ScInGa2S6 (Imm2)

This crystal was derived from InGaO3 (P63/mmc) by replacing 50% of the In by Sc in an ordered pattern, then replacing O by S.

The DFT code relaxed the cell in r2SCAN, with the DFT code's soft PAW datasets, plane waves to 500 eV, Gaussian smearing of 0.02 eV. A copy was also relaxed with the hybrid HSE06 and PBEsol.

Computing times, on virtual CPUs of a shared AMD EPYC server
Method | k-points | One run
r2SCAN | 5×5×5 | 4.1 min on 4 CPUs
PBEsol | 5×5×5 | 3.9 min on 2 CPUs
r2SCAN (second run) | 5×5×5 | 2.3 min on 2 CPUs
r2SCANh | 4×4×4 | 4.5 min on 16 CPUs
HSE06 | 4×4×4 | 3 min on 12 CPUs
One run is the wall time to compute the 20-atom cell from scratch, at fixed geometry with those k-points, plus any analysis of its bands, orbitals and charges, which differs between methods. Semilocal runs correct the energies, forces and stresses of r2SCANh and HSE06 for a coarse k-mesh, and a single run's time leaves them out.

A machine-learned potential finds that this structure, once disturbed, distorts and gains at least 75 meV per atom. The formation energy's elemental references include the S8 molecule. The HSE06 k-mesh is coarse, which can put its gap about 0.1 eV off.

data_ScInGa2S6
_symmetry_space_group_name_H-M 'Imm2'
_symmetry_Int_Tables_number 44
_cell_length_a 3.847
_cell_length_b 33.285
_cell_length_c 6.726
_cell_angle_alpha 90
_cell_angle_beta 90
_cell_angle_gamma 90
loop_
_atom_site_label
_atom_site_fract_x
_atom_site_fract_y
_atom_site_fract_z
S1 0.5 0 0.4872
S2 0 0 0.9876
S3 0 0.2434 0.0052
S4 0 0.4215 0.6678
S5 0 0.0756 0.6498
S6 0 0.3404 0.3295
S7 0 0.1613 0.3445
Ga1 0.5 0 0.1567
Ga2 0 0 0.6535
Ga3 0 0.2285 0.3647
Sc1 0 0.3814 0.0142
In1 0 0.1181 0.9817

Property | Method and value
Band gap (eV) | r2SCAN gives 0.56, HSE06 gives 1.10, PBEsol gives 0.21
Formation energy (eV/atom) | r2SCAN gives −1.035, HSE06 gives −0.971, PBEsol gives −0.864
Volume per atom (Å³) | r2SCAN gives 21.53, HSE06 gives 21.55, PBEsol gives 21.09
Harmonic-mean electron mass (m_e) | r2SCAN gives 0.185, HSE06 gives 0.201

In r2SCAN the gap is direct; the valence edge is mainly S p.

At 0 K, PBEsol finds it unstable, with imaginary vibration at the zone centre (down to 150i cm⁻¹).